Relaxed structures: HfTiGe2Te8

One point defect at a time was put into HfTiGe2Te8: Ge vacancy (next to 3 Te and 1 Ti); Te vacancy (site 1 of 8). The perfect cell has 36 atoms. Its lattice was held, and the atoms relaxed.

A neutral Ge vacancy (next to 3 Te and 1 Ti) in HfTiGe2Te8 (Cm), 36-atom cell, spin-polarized, relaxed in rVV10:
35
Lattice="8.0894 -6.0266 -0.0299 8.0894 6.0266 -0.0299 -0.0404 0 11.0956" pbc="T T T"
Te 9.914 0 -0.016
Te 14.568 0 0.347
Te 6.49 -1.998 0.412
Ge 11.757 -1.971 0.378
Ge 3.71 0 0.382
Te 6.49 1.998 0.412
Ge 11.757 1.971 0.378
Hf 5.658 -4.025 2.507
Hf 5.635 0 2.532
Hf 5.658 4.025 2.507
Te 15.968 0 2.783
Te 7.81 -2.018 2.925
Te 7.81 2.018 2.925
Te 3.59 -2.022 3.327
Te 3.59 2.022 3.327
Te 11.846 0 3.442
Te 6.037 -4.166 5.502
Te 6.037 4.166 5.502
Te 6.153 0 5.556
Ge 4.37 -2.088 6.003
Te 9.84 -1.897 6.019
Te 1.662 0 5.974
Te 9.84 1.897 6.019
Ge 4.37 2.088 6.003
Ti 10.527 -4.015 8.003
Ti 10.527 4.015 8.003
Ti 10.349 0 8.179
Te 8.329 -2.084 8.338
Te 8.329 2.084 8.338
Te 0.337 0 8.392
Te 12.411 -1.924 8.791
Te 4.399 0 8.827
Te 12.411 1.924 8.791
Te 9.977 -4.018 10.966
Te 9.977 4.018 10.966

A neutral Te vacancy (site 1 of 8) in HfTiGe2Te8 (Cm), 36-atom cell, relaxed in rVV10:
35
Lattice="8.0894 -6.0266 -0.0299 8.0894 6.0266 -0.0299 -0.0404 0 11.0956" pbc="T T T"
Te 9.953 0 0.098
Te 6.482 -1.98 0.446
Ge 3.7 0 0.435
Te 14.628 0 0.435
Te 6.482 1.98 0.446
Ge 11.804 -1.967 0.474
Ge 11.804 1.967 0.474
Hf 5.769 -4.025 2.558
Hf 5.617 0 2.559
Hf 5.769 4.025 2.558
Te 7.837 -1.992 2.925
Te 16.072 0 2.859
Te 7.837 1.992 2.925
Te 3.595 -2.11 3.351
Te 3.595 2.11 3.351
Ge 12.249 0 4.331
Te 5.986 -4.219 5.526
Te 5.986 4.219 5.526
Te 6.107 0 5.592
Ge 4.327 -2.074 6.03
Te 1.659 0 6.022
Ge 4.327 2.074 6.03
Te 9.856 -1.825 6.073
Te 9.856 1.825 6.073
Ti 10.516 -3.984 8.046
Ti 10.516 3.984 8.046
Ti 10.373 0 8.266
Te 8.327 -2.083 8.419
Te 8.327 2.083 8.419
Te 0.356 0 8.461
Te 12.425 -1.932 8.868
Te 4.379 0 8.877
Te 12.425 1.932 8.868
Te 10 -3.99 11.033
Te 10 3.99 11.033
